Relaxed structures: GaB4P5

In GaB4P5, every Ga atom was replaced by Al, In or Sb. Each began in the structure of GaB4P5, and the atoms and the lattice relaxed within its symmetry.

AlB4P5 (R3m), relaxed in r2SCAN (VASP):
{"group": "R3m", "cell": {"a": 3.315, "c": 41.65}, "sites": [["Al", "3a", 0, 0, 0.3991], ["B", "3a", 0, 0, 0.2018], ["B", "3a", 0, 0, 0.5976], ["B", "3a", 0, 0, 0.8062], ["B", "3a", 0, 0, 0.9934], ["P", "3a", 0, 0, 0.1546], ["P", "3a", 0, 0, 0.342], ["P", "3a", 0, 0, 0.5504], ["P", "3a", 0, 0, 0.7589], ["P", "3a", 0, 0, 0.9462]]}

InB4P5 (R3m), unstable to distortion according to a learned potential, relaxed in r2SCAN (VASP):
{"group": "R3m", "cell": {"a": 3.164, "c": 49.431}, "sites": [["B", "3a", 0, 0, 0.207], ["B", "3a", 0, 0, 0.5934], ["B", "3a", 0, 0, 0.8202], ["B", "3a", 0, 0, 0.9799], ["In", "3a", 0, 0, 0.3804], ["P", "3a", 0, 0, 0.1673], ["P", "3a", 0, 0, 0.3266], ["P", "3a", 0, 0, 0.5537], ["P", "3a", 0, 0, 0.7812], ["P", "3a", 0, 0, 0.9402]]}

InB4P5 (R3m), unstable to distortion according to a learned potential, relaxed in PBEsol (VASP):
{"group": "R3m", "cell": {"a": 3.16, "c": 47.401}, "sites": [["B", "3a", 0, 0, 0.2057], ["B", "3a", 0, 0, 0.5942], ["B", "3a", 0, 0, 0.8169], ["B", "3a", 0, 0, 0.9828], ["In", "3a", 0, 0, 0.386], ["P", "3a", 0, 0, 0.1643], ["P", "3a", 0, 0, 0.3298], ["P", "3a", 0, 0, 0.5529], ["P", "3a", 0, 0, 0.776], ["P", "3a", 0, 0, 0.9414]]}

SbB4P5 (R3m), unstable to distortion according to a learned potential, relaxed in PBEsol (VASP):
{"group": "R3m", "cell": {"a": 3.175, "c": 47.584}, "sites": [["B", "3a", 0, 0, 0.206], ["B", "3a", 0, 0, 0.5942], ["B", "3a", 0, 0, 0.8174], ["B", "3a", 0, 0, 0.9826], ["P", "3a", 0, 0, 0.1648], ["P", "3a", 0, 0, 0.3295], ["P", "3a", 0, 0, 0.5531], ["P", "3a", 0, 0, 0.7767], ["P", "3a", 0, 0, 0.9413], ["Sb", "3a", 0, 0, 0.3844]]}
